Relaxed structures: BiSbTe3

The amount of Si in a sheet of BiSbTe3 was varied, by putting it in place of one Bi atom in cells of 40 and 20 atoms. In each cell the atoms and the in-plane lattice relaxed.

A sheet of BiSbTe3, relaxed in PBE (VASP):
10
Lattice="4.3681 0 0 0 7.5835 0 0 0 20.4377" pbc="T T F"
Te 0 2.447 6.502
Te 2.184 6.407 6.454
Sb 2.184 1.25 8.213
Bi 0 5.061 8.163
Te 0 0 10.219
Te 2.184 3.792 10.219
Sb 2.184 6.333 12.224
Bi 0 2.523 12.275
Te 0 5.137 13.935
Te 2.184 1.177 13.984

Si substituting for Bi in a sheet of BiSbTe3, 12.5% Si, spin-polarized, relaxed in PBE (VASP):
40
Lattice="8.691 7.5334 0 -8.691 7.5334 0 0 0 20.4377" pbc="T T F"
Te 0 2.42 6.47
Te -6.491 6.345 6.475
Te 6.491 6.345 6.475
Te -2.173 6.364 6.459
Te 2.173 6.364 6.459
Te -4.357 9.977 6.504
Te 0 9.999 6.51
Te 4.357 9.977 6.504
Bi -4.298 5.003 8.238
Bi 0 5.026 8.157
Bi 4.298 5.003 8.238
Sb -6.516 8.768 8.196
Sb -2.159 8.783 8.216
Sb 2.159 8.783 8.216
Sb 6.516 8.768 8.196
Bi 0 12.617 8.201
Te -4.335 7.539 10.235
Te 0 7.537 10.215
Te 4.335 7.539 10.235
Te 0 0.1 10.269
Te -2.092 3.706 10.276
Te 2.092 3.706 10.276
Te -2.167 11.312 10.254
Te 2.167 11.312 10.254
Si 0 2.496 12.21
Sb -2.182 6.227 12.22
Sb 2.182 6.227 12.22
Sb -6.567 6.329 12.214
Sb 6.567 6.329 12.214
Bi 0 10.005 12.346
Bi -4.367 10.066 12.288
Bi 4.367 10.066 12.288
Te 0 4.746 13.747
Te -6.796 8.892 13.797
Te 6.796 8.892 13.797
Te -4.369 5.138 13.949
Te 4.369 5.138 13.949
Te -2.196 8.659 14.014
Te 2.196 8.659 14.014
Te 0 12.64 13.961

Si substituting for Bi in a sheet of BiSbTe3, 25% Si, spin-polarized, relaxed in PBE (VASP):
20
Lattice="4.3146 7.4708 0 -8.6292 0 0 0 0 20.4377" pbc="T T F"
Te 0 2.409 6.443
Te -4.315 2.445 6.522
Te -2.194 6.298 6.471
Te 2.194 6.298 6.471
Bi 0 4.992 8.145
Sb -6.464 1.229 8.193
Sb -2.165 1.229 8.193
Bi -4.315 4.987 8.365
Te -4.315 0.004 10.19
Te 0 0.099 10.319
Te -2.067 3.698 10.312
Te 2.067 3.698 10.312
Sb -2.187 6.21 12.194
Sb 2.187 6.21 12.194
Bi -4.315 2.51 12.254
Si 0 2.469 12.35
Te -6.702 1.316 13.849
Te -1.927 1.316 13.849
Te 0 4.761 13.797
Te -4.315 5.062 13.951
